Relaxed structures: Pt7Ag5

One point defect at a time was put into Pt7Ag5: Pt-on-Ag antisite (next to 5 Ag and 7 Pt); Pt vacancy (site 2 of 5). The perfect cell has 36 atoms. Its lattice was held, and the atoms relaxed.

A neutral Pt-on-Ag antisite (next to 5 Ag and 7 Pt) in Pt7Ag5 (Pmm2), 36-atom cell, relaxed in r2SCAN:
36
Lattice="0 0 8.1079 8.3698 0 0 0 8.4584 0" pbc="T T T"
Pt 5.58 0.008 0.001
Ag 4.178 4.237 1.848
Ag 6.982 4.237 1.848
Pt 1.395 1.439 1.904
Pt 4.173 1.45 1.898
Pt 6.987 1.45 1.898
Ag 1.395 4.215 1.852
Pt 1.395 7.012 1.897
Pt 4.164 7.046 1.897
Pt 6.995 7.046 1.897
Pt 5.58 0.01 3.842
Pt 0.001 2.773 3.897
Pt 2.789 2.773 3.897
Pt 5.58 2.799 3.862
Pt 2.792 5.661 3.87
Pt 5.58 5.682 3.86
Pt 8.368 5.661 3.87
Pt 0.003 8.451 3.868
Pt 2.787 8.451 3.868
Pt 1.395 4.186 5.769
Pt 4.197 4.241 5.772
Pt 6.963 4.241 5.772
Pt 1.395 1.32 5.926
Ag 1.395 7.049 5.942
Ag 4.192 7.097 5.947
Ag 6.968 7.097 5.947
Ag 4.196 1.368 5.951
Ag 6.963 1.368 5.951
Ag 0.004 2.836 7.884
Ag 2.786 2.836 7.884
Ag 5.58 2.848 7.906
Ag 2.791 5.619 7.898
Ag 5.58 5.635 7.909
Ag 8.368 5.619 7.898
Pt 0.019 0.016 8.063
Pt 2.771 0.016 8.063

A neutral Pt-on-Ag antisite (next to 5 Ag and 7 Pt) in Pt7Ag5 (Pmm2), 36-atom cell, relaxed in PBEsol:
36
Lattice="0 0 8.0299 8.3124 0 0 0 8.3893 0" pbc="T T T"
Ag 1.385 4.182 1.834
Ag 4.15 4.201 1.831
Ag 6.934 4.201 1.831
Pt 1.385 1.42 1.881
Pt 4.146 1.43 1.876
Pt 6.937 1.43 1.876
Pt 1.385 6.961 1.875
Pt 4.14 6.99 1.876
Pt 6.943 6.99 1.876
Pt 5.542 0.009 3.805
Pt 5.542 2.781 3.829
Pt 2.773 5.609 3.836
Pt 5.542 5.626 3.83
Pt 8.311 5.609 3.836
Pt 0.003 8.382 3.829
Pt 2.768 8.382 3.829
Pt 0 2.759 3.86
Pt 2.771 2.759 3.86
Pt 1.385 4.158 5.732
Pt 4.167 4.205 5.735
Pt 6.916 4.205 5.735
Pt 1.385 1.324 5.86
Ag 4.167 1.362 5.888
Ag 6.916 1.362 5.888
Ag 1.385 6.994 5.882
Ag 4.163 7.033 5.885
Ag 6.921 7.033 5.885
Ag 0.003 2.81 7.816
Ag 2.768 2.81 7.816
Ag 5.542 2.821 7.836
Ag 2.772 5.576 7.828
Ag 5.542 5.589 7.838
Ag 8.311 5.576 7.828
Pt 0.017 0.015 7.968
Pt 2.754 0.015 7.968
Pt 5.542 0.007 8.008

A neutral Pt vacancy (site 2 of 5) in Pt7Ag5 (Pmm2), 36-atom cell, relaxed in r2SCAN:
{"group": "Pmm2", "cell": {"a": 8.37, "b": 8.458, "c": 8.108}, "sites": [["Ag", "1d", 0.5, 0.5, 0.2278], ["Ag", "2f", 0.166, 0.5, 0.2281], ["Ag", "2g", 0, 0.3336, 0.9739], ["Ag", "2h", 0.5, 0.1609, 0.7338], ["Ag", "4i", 0.165, 0.159, 0.7272], ["Ag", "4i", 0.3322, 0.3347, 0.9736], ["Pt", "1a", 0, 0, 0.0003], ["Pt", "1d", 0.5, 0.5, 0.7093], ["Pt", "2e", 0.3315, 0, 0.0001], ["Pt", "2e", 0.3359, 0, 0.4727], ["Pt", "2f", 0.1659, 0.5, 0.7106], ["Pt", "2g", 0, 0.3273, 0.4774], ["Pt", "2h", 0.5, 0.1702, 0.2325], ["Pt", "4i", 0.1617, 0.1655, 0.243], ["Pt", "4i", 0.3321, 0.3286, 0.4767]]}

A neutral Pt vacancy (site 2 of 5) in Pt7Ag5 (Pmm2), 36-atom cell, relaxed in PBEsol:
{"group": "Pmm2", "cell": {"a": 8.312, "b": 8.389, "c": 8.03}, "sites": [["Ag", "1d", 0.5, 0.5, 0.228], ["Ag", "2f", 0.166, 0.5, 0.2282], ["Ag", "2g", 0, 0.3334, 0.9748], ["Ag", "2h", 0.5, 0.1615, 0.7329], ["Ag", "4i", 0.165, 0.1597, 0.727], ["Ag", "4i", 0.3323, 0.3344, 0.9745], ["Pt", "1a", 0, 0, 0.9976], ["Pt", "1d", 0.5, 0.5, 0.7119], ["Pt", "2e", 0.3317, 0, 0.9973], ["Pt", "2e", 0.3347, 0, 0.4728], ["Pt", "2f", 0.166, 0.5, 0.7129], ["Pt", "2g", 0, 0.3281, 0.4777], ["Pt", "2h", 0.5, 0.1694, 0.2325], ["Pt", "4i", 0.162, 0.1651, 0.2418], ["Pt", "4i", 0.3321, 0.3293, 0.4772]]}
